Ti4ZnGe7 (I-4m2)

The starting structure is a calculated one, made by putting other elements into a structure from the Materials Project or the Crystallography Open Database and relaxing it with the learned potential PET-OMat.

We optimised the atoms and lattice with plane-wave r2SCAN in our DFT code, keeping the symmetry. For comparison we relaxed it with PBEsol (our DFT code), the machine-learned potential PET-OMat-S and SCAN (VASP).

Computing times, on virtual CPUs of a shared AMD EPYC server
Method | k-points | One run
r2SCAN (our DFT code) | 9×9×9 | 2.2 min on 2 CPUs
r2SCAN (VASP) | 9×9×9 | not given
PBEsol (our DFT code) | 9×9×9 | 85 s on 2 CPUs
MN12-L (VASP) | 9×9×9 | not given
SCAN (VASP) | 9×9×9 | not given
HISS (our DFT code) | 9×9×9 | 4.3 min on 16 CPUs
HSE06 (our DFT code) | 9×9×9 | 4.2 min on 16 CPUs
PET-OMat-S | n/a | under 1 s on 1 CPU
One run is the wall time to compute the 12-atom cell from scratch, at fixed geometry with those k-points, plus any analysis of its bands, orbitals and charges, which differs between methods.

The density of states is a broadened average over interpolated bands, and can be 20% or more from the value at the Fermi level itself. The k-mesh alone can make changes of about 3% in the density of states, so its trend here is hardly resolved.

Property | r2SCAN | PBEsol | PET-OMat-S | SCAN
Formation energy (eV/atom) | −0.416 | −0.505 | −0.411 | −0.478
Bulk modulus (GPa) | n/a | 122 | 104 | n/a
Density of states within 0.4 eV of E_F (states/eV per atom) | 0.37 | 0.39 | n/a | 0.37
Shear modulus (GPa) | n/a | 86 | 64 | n/a

At 0 K, PBEsol finds no imaginary vibration at the zone centre.

The crystal is tetragonal (I-4m2). Its primitive cell in POSCAR format:
Ti4ZnGe7
1.0
0 -3.6564 0
-3.6564 0 0
1.8282 1.8282 -14.253
Ti Zn Ge
4 1 7
Direct
0.8224 0.8224 0.6448
0.1776 0.1776 0.3552
0.9242 0.4242 0.8485
0.5758 0.0758 0.1515
0 0 0
0.5 0.5 0
0.75 0.25 0.5
0.25 0.75 0.5
0.6528 0.6528 0.3057
0.3472 0.3472 0.6943
0.412 0.912 0.824
0.088 0.588 0.176